Orthorhombic FePbAs from first principles

FePbAs was derived from FeSbAs (Pmn21; itself made from FeSb2 by substitution) by replacing Sb by Pb.

Method
The geometry is from PBEsol (VASP, 450 eV cutoff) under symmetry constraints. Single-point runs followed with r2SCAN (VASP). Values from the machine-learned potential PET-OMat-S follow a separate relaxation.

Computing times, on virtual CPUs of a shared server
Method | k-points | One run
PBEsol (VASP) | 13×7×6 | 4.2 min on 2 CPUs
r2SCAN (VASP) | 13×7×6 | 4.4 min on 4 CPUs
PET-OMat-S | n/a | under 1 s on 1 CPU
One run is the wall time to compute the 6-atom cell from scratch, at fixed geometry with those k-points, plus any analysis of its bands, orbitals and charges, which differs between methods.

An atom moved by 1.3 Å as the cell relaxed, so its bonds may not be those that it was built with. The density of states is a broadened average over interpolated bands, and can be 20% or more from the value at the Fermi level itself. Bulk FePbAs was computed with parallel spins. At its relaxed geometry under PBEsol, one antiparallel start ends about 55 meV per magnetic atom higher, and no other order was tried.

Structure
The crystal is orthorhombic (Pmn21). Its primitive cell in extended XYZ format, in Å:
6
Lattice="3.2448 0 0 0 5.9577 0 0 0 5.9215" pbc="T T T"
Fe 0 4.156 0.11
Fe 1.622 1.802 3.07
As 0 2.463 4.522
As 1.622 3.495 1.562
Pb 0 0.58 1.29
Pb 1.622 5.378 4.25

Properties
Property | PBEsol | PET-OMat-S | r2SCAN
Formation energy (eV/atom) | 0.043 | 0.097 | n/a
Spin moment per atom (μB) | 0.25 | n/a | 0.31
Volume per atom (Å³) | 19.08 | 19.89 | n/a
Bulk modulus (GPa) | n/a | 57 | n/a
Density of states at E_F (states/eV per atom) | 0.46 | n/a | 0.33

It has no band gap in PBEsol, and the states at the Fermi level are mainly Fe d.

Stability
At 0 K, PET-OMat-S finds no imaginary vibration in a supercell of 12 atoms. In PBEsol it is unstable against its elements.